Relaxed structures: BaAu2Bi4

In BaAu2Bi4, every Au atom was replaced by Cu, Ag or Hg. Each began in the structure of BaAu2Bi4, and the atoms and the lattice relaxed within its symmetry.

BaAu2Bi4 (Cmmm), relaxed in rev-vdW-DF2 (VASP):
{"group": "Cmmm", "cell": {"a": 4.736, "b": 18.821, "c": 4.685}, "sites": [["Au", "4j", 0, 0.428, 0.5], ["Ba", "2a", 0, 0, 0], ["Bi", "4i", 0, 0.3285, 0], ["Bi", "4j", 0, 0.1687, 0.5]]}

BaCu2Bi4 (Cmmm), relaxed in rev-vdW-DF2 (VASP):
{"group": "Cmmm", "cell": {"a": 4.67, "b": 18.128, "c": 4.654}, "sites": [["Ba", "2a", 0, 0, 0], ["Bi", "4i", 0, 0.3367, 0], ["Bi", "4j", 0, 0.1624, 0.5], ["Cu", "4j", 0, 0.4306, 0.5]]}

BaAg2Bi4 (Cmmm), relaxed in rev-vdW-DF2 (VASP):
{"group": "Cmmm", "cell": {"a": 4.743, "b": 18.962, "c": 4.713}, "sites": [["Ag", "4j", 0, 0.428, 0.5], ["Ba", "2a", 0, 0, 0], ["Bi", "4i", 0, 0.33, 0], ["Bi", "4j", 0, 0.1684, 0.5]]}

BaHg2Bi4 (Cmmm), relaxed in rev-vdW-DF2 (VASP):
{"group": "Cmmm", "cell": {"a": 4.743, "b": 19.541, "c": 4.839}, "sites": [["Ba", "2a", 0, 0, 0], ["Bi", "4i", 0, 0.3298, 0], ["Bi", "4j", 0, 0.1746, 0.5], ["Hg", "4j", 0, 0.4288, 0.5]]}

BaCu2Bi4 (Cmmm), held on the lattice of BaAu2Bi4, relaxed in r2SCAN+D3(BJ) (VASP):
{"group": "Cmmm", "cell": {"a": 4.704, "b": 18.904, "c": 4.651}, "sites": [["Ba", "2a", 0, 0, 0], ["Bi", "4i", 0, 0.3435, 0], ["Bi", "4j", 0, 0.1559, 0.5], ["Cu", "4j", 0, 0.4313, 0.5]]}

BaCu2Bi4 (Cmmm), held on the lattice of BaAu2Bi4, relaxed in rev-vdW-DF2 (VASP):
{"group": "Cmmm", "cell": {"a": 4.736, "b": 18.82, "c": 4.685}, "sites": [["Ba", "2a", 0, 0, 0], ["Bi", "4i", 0, 0.3406, 0], ["Bi", "4j", 0, 0.1585, 0.5], ["Cu", "4j", 0, 0.4316, 0.5]]}
